Relaxed structures from a DFT study of N on Te's site in Te (P3121)

They can include metastable forms and reference structures, such as a clean host or a free molecule. Learned potentials proposed many of the starting structures, and made any amorphous part.

A periodic cell (NTe53, charge +1), relaxed in DD-RSH-CAM:
54
Lattice="-13.4167 0 0 -6.7084 -11.6192 0 -6.7084 3.8731 11.8911" pbc="T T T"
Te -18.378 -8.763 0.002
Te -14.064 -8.793 0.014
Te -11.829 -4.969 0.022
Te -7.299 -4.972 0.03
Te -16.252 -4.902 0.048
Te -5.138 -1.067 0.035
Te -13.192 -0.952 0.143
Te -9.79 -1.044 0.058
N -11.48 -0.436 0.977
Te -12.273 -7.758 1.979
Te -7.772 -7.771 1.962
Te -16.677 -7.692 2.026
Te -10.005 -3.966 1.986
Te -14.478 -3.877 2.017
Te -5.545 -3.86 2.008
Te -3.385 0 1.992
Te -7.988 0.038 2.052
Te -9.506 -6.695 3.859
Te -11.69 -2.877 3.931
Te -5.119 1.003 3.937
Te -18.447 -6.659 3.956
Te -13.983 -6.713 3.95
Te -16.237 -2.829 3.952
Te -7.308 -2.848 3.956
Te -9.657 1.068 3.998
Te -14.318 1.259 4.384
Te -22.926 -8.878 5.915
Te -14.049 -8.831 5.936
Te -11.778 -4.904 5.924
Te -18.507 -1.085 5.947
Te -18.457 -8.701 6.034
Te -20.722 -4.917 5.965
Te -16.249 -4.891 5.961
Te -9.597 -1.018 6.012
Te -14.049 -0.957 6.064
Te -12.202 -7.825 7.846
Te -18.965 -3.858 7.948
Te -9.992 -3.876 7.933
Te -14.481 -3.84 7.927
Te -16.721 -0.042 7.908
Te -21.134 -7.757 8.004
Te -16.693 -7.699 7.976
Te -12.19 0.029 7.994
Te -7.804 0.035 7.963
Te -22.964 -6.677 9.844
Te -18.508 -6.721 9.907
Te -11.743 -2.855 9.923
Te -20.728 -2.837 9.894
Te -16.224 -2.827 9.875
Te -18.52 1.022 9.899
Te -14.004 0.976 9.941
Te -9.516 1.069 9.949
Te -13.779 -6.798 9.98
Te -16.237 -4.943 11.871

A periodic cell (NTe53, net moment 1 μB), relaxed in DD-RSH-CAM:
54
Lattice="-13.4167 0 0 -6.7084 -11.6192 0 -6.7084 3.8731 11.8911" pbc="T T T"
Te -13.998 -8.811 0.018
Te -9.523 -8.763 0.001
Te -5.04 -8.719 0
Te -16.224 -4.896 0.013
Te -11.749 -4.935 0.026
Te -9.501 -1.028 0.037
Te -13.913 -0.82 0.438
Te -16.691 -7.72 1.979
Te -12.236 -7.745 2.005
Te -7.744 -7.694 1.964
Te -14.467 -3.895 2.012
Te -9.976 -3.873 2.003
Te -5.539 -3.852 1.972
Te -7.708 0.012 1.997
Te -3.3 0.004 1.986
N -13.074 0.062 1.968
Te -13.902 0.86 3.559
Te -18.441 -6.699 3.931
Te -9.479 -6.728 3.939
Te -16.226 -2.87 3.949
Te -7.268 -2.822 3.944
Te -9.445 1.025 3.937
Te -13.967 -6.732 3.97
Te -11.719 -2.906 3.968
Te -5.038 1.052 3.986
Te -22.887 -8.836 5.916
Te -18.468 -8.803 5.92
Te -14.082 -1.119 5.886
Te -13.986 -8.811 5.99
Te -16.263 -4.954 5.958
Te -11.774 -4.953 5.965
Te -20.719 -4.918 5.951
Te -18.474 -1.038 5.961
Te -9.477 -1.018 5.958
Te -21.152 -7.753 7.916
Te -16.727 -7.773 7.921
Te -18.964 -3.864 7.935
Te -14.498 -3.863 7.927
Te -9.994 -3.86 7.939
Te -16.704 0.028 7.931
Te -12.31 -0.026 7.87
Te -12.278 -7.696 7.995
Te -7.732 0.024 7.96
Te -22.877 -6.747 9.905
Te -18.442 -6.73 9.892
Te -20.69 -2.842 9.899
Te -16.231 -2.816 9.88
Te -11.754 -2.807 9.881
Te -18.426 1.032 9.924
Te -13.995 1.059 9.864
Te -9.465 1.072 9.923
Te -14.035 -6.616 9.957
Te -14.014 -1.021 11.877
Te -11.764 2.798 11.873

A periodic cell (NTe53, charge -1), relaxed in DD-RSH-CAM:
54
Lattice="-13.4167 0 0 -6.7084 -11.6192 0 -6.7084 3.8731 11.8911" pbc="T T T"
Te -14.004 -8.802 0.02
Te -9.536 -8.791 0.015
Te -5.069 -8.767 0.003
Te -16.234 -4.887 0.004
Te -11.76 -4.898 0.02
Te -9.523 -1.023 0.043
Te -13.832 -0.798 0.471
Te -16.71 -7.745 1.976
Te -12.238 -7.744 2.003
Te -7.763 -7.707 1.972
Te -14.479 -3.88 2.004
Te -9.998 -3.854 2.006
Te -5.532 -3.848 1.977
Te -7.703 0.013 1.991
Te -3.187 0.001 1.985
N -12.887 0.081 1.997
Te -13.891 0.86 3.522
Te -18.453 -6.746 3.938
Te -16.232 -2.858 3.943
Te -7.268 -2.823 3.942
Te -9.456 1.03 3.923
Te -13.981 -6.727 3.964
Te -9.492 -6.734 3.95
Te -11.744 -2.87 3.959
Te -4.976 1.05 3.967
Te -18.494 -8.858 5.903
Te -22.901 -8.831 5.933
Te -14.082 -1.101 5.873
Te -14.013 -8.786 5.993
Te -16.276 -4.955 5.958
Te -20.721 -4.91 5.956
Te -11.797 -4.936 5.955
Te -18.455 -1.011 5.955
Te -9.492 -1.007 5.95
Te -21.159 -7.755 7.922
Te -16.724 -7.787 7.919
Te -18.966 -3.859 7.937
Te -14.522 -3.868 7.929
Te -10.019 -3.863 7.938
Te -16.695 0.042 7.941
Te -12.316 -0.038 7.88
Te -12.29 -7.679 7.989
Te -7.748 0.032 7.952
Te -18.426 -6.756 9.892
Te -22.885 -6.747 9.906
Te -20.699 -2.84 9.896
Te -16.239 -2.831 9.889
Te -11.776 -2.836 9.891
Te -14.013 1.033 9.864
Te -18.431 1.068 9.919
Te -9.482 1.074 9.915
Te -14.038 -6.634 9.97
Te -14.017 -1.03 11.884
Te -11.727 2.795 11.871
